Relaxed structures: TiFeO3

In TiFeO3, every Ti atom was replaced by Mn or Bi. Each began in the structure of TiFeO3, and the atoms and the lattice relaxed within its symmetry.

TiFeO3 (R3c), spin-polarized, relaxed in PBEsol (VASP):
{"group": "R3c", "cell": {"a": 5.038, "c": 13.794}, "sites": [["Fe", "6a", 0, 0, 0.001], ["O", "18b", 0.0343, 0.346, 0.2721], ["Ti", "6a", 0, 0, 0.2058]]}
